Relaxed structures: Ga3AlO6

One point defect at a time was put into Ga3AlO6: O vacancy (site 4 of 6); O vacancy (site 5 of 6); Al-on-Ga antisite (site 1 of 3). The perfect cell has 30 atoms. Its lattice was held, and the atoms relaxed.

Ga3AlO6 (Cm), relaxed in PBE (VASP):
{"group": "Cm", "cell": {"a": 12.377, "b": 3.056, "c": 5.826, "beta": 103.48}, "sites": [["Al", "2a", 0.4108, 0.5, 0.2068], ["Ga", "2a", 0.0896, 0, 0.7953], ["Ga", "2a", 0.157, 0.5, 0.3147], ["Ga", "2a", 0.3423, 0, 0.6872], ["O", "2a", 0.0042, 0.5, 0.7401], ["O", "2a", 0.1629, 0, 0.1096], ["O", "2a", 0.1742, 0, 0.5644], ["O", "2a", 0.3287, 0.5, 0.4293], ["O", "2a", 0.3407, 0.5, 0.9008], ["O", "2a", 0.4896, 0, 0.2519]]}

A neutral O vacancy (site 4 of 6) in Ga3AlO6 (Cm), 30-atom cell, relaxed in PBE (VASP) (doubtful: the result may have an error that comes from the set-up or the analysis):
29
Lattice="-1.3766 3.0562 5.6607 -4.8119 1.5281 -5.6808 -6.1885 -4.5844 -0.02" pbc="T T T"
O -5.312 -0.02 -4.233
Ga -9.326 -1.527 -3.926
O -9.603 0.014 -2.5
O -3.41 1.511 -2.471
Ga -7.728 -3.102 -1.75
Ga -7.734 0.042 -1.755
O -5.803 0.005 -1.507
O -5.785 3.052 -1.499
Ga -4.816 -1.524 -1.196
Ga -10.992 -0.005 -1.214
Ga -4.801 1.528 -1.184
O -8.009 -1.532 -0.599
O -8.048 1.547 -0.584
O -1.826 -0.016 -0.545
O -4.331 -1.495 0.582
O -10.506 -0.032 0.566
O -4.323 1.528 0.596
Al -7.555 -1.541 1.156
Al -1.365 0.008 1.19
Al -7.669 1.534 1.175
O -6.621 -3.057 1.403
O -6.698 0.021 1.41
Ga -4.689 0.012 1.757
Ga -4.688 3.045 1.761
O -8.896 -1.54 2.404
O -2.712 0.01 2.425
O -4.817 1.531 3.175
Ga -2.901 1.529 3.876
O -7.168 0 4.145

A neutral O vacancy (site 5 of 6) in Ga3AlO6 (Cm), 30-atom cell, relaxed in PBE (VASP):
29
Lattice="-1.3766 3.0562 5.6607 -4.8119 1.5281 -5.6808 -6.1885 -4.5844 -0.02" pbc="T T T"
O -5.321 0.062 -4.235
Ga -9.47 -1.501 -3.887
O -7.546 -1.611 -3.231
O -3.461 1.537 -2.462
O -9.585 -0.02 -2.424
Ga -7.688 -3.157 -1.953
O -5.856 -0.034 -1.476
O -5.808 3.062 -1.532
Ga -7.852 -0.287 -1.274
Ga -4.797 -1.512 -1.155
Ga -11.029 0.006 -1.203
Ga -4.879 1.505 -1.2
O -1.82 0.017 -0.618
O -8.032 1.537 -0.517
O -4.3 -1.514 0.626
O -10.553 0.017 0.58
O -4.372 1.567 0.571
Al -7.558 -1.464 1.143
Al -1.413 0.068 1.135
Al -7.577 1.571 1.219
O -6.657 -2.989 1.342
O -6.625 0.04 1.458
Ga -4.724 3.07 1.741
Ga -4.602 0.022 1.787
O -8.915 -1.508 2.337
O -2.729 0.159 2.342
O -4.825 1.558 3.192
Ga -2.915 1.449 3.862
O -7.186 0.026 4.191

A neutral Al-on-Ga antisite (site 1 of 3) in Ga3AlO6 (Cm), 30-atom cell, relaxed in PBE (VASP):
30
Lattice="-1.3766 3.0562 5.6607 -4.8119 1.5281 -5.6808 -6.1885 -4.5844 -0.02" pbc="T T T"
O -5.291 -0.005 -4.255
Al -9.49 -1.529 -3.887
O -7.574 -1.527 -3.294
O -9.626 -0.059 -2.514
O -3.438 1.584 -2.506
Ga -7.709 -3.053 -1.81
Ga -7.707 -0.007 -1.805
O -5.768 -0.006 -1.493
O -5.786 3.063 -1.469
Ga -4.79 -1.538 -1.155
Ga -10.975 0.006 -1.185
Ga -4.793 1.532 -1.188
O -8 -1.534 -0.582
O -1.836 0.013 -0.564
O -8.031 1.521 -0.597
O -4.372 -1.591 0.642
O -10.556 0.065 0.614
O -4.323 1.528 0.6
Al -7.593 1.527 1.144
Al -7.546 -1.538 1.155
Al -1.365 0.012 1.17
O -6.609 -3.058 1.436
O -6.661 0.007 1.405
Ga -4.675 -0.011 1.761
Ga -4.677 3.068 1.753
O -8.899 -1.527 2.392
O -2.708 -0.002 2.414
O -4.805 1.531 3.188
Ga -2.9 1.531 3.886
O -7.152 -0.001 4.141
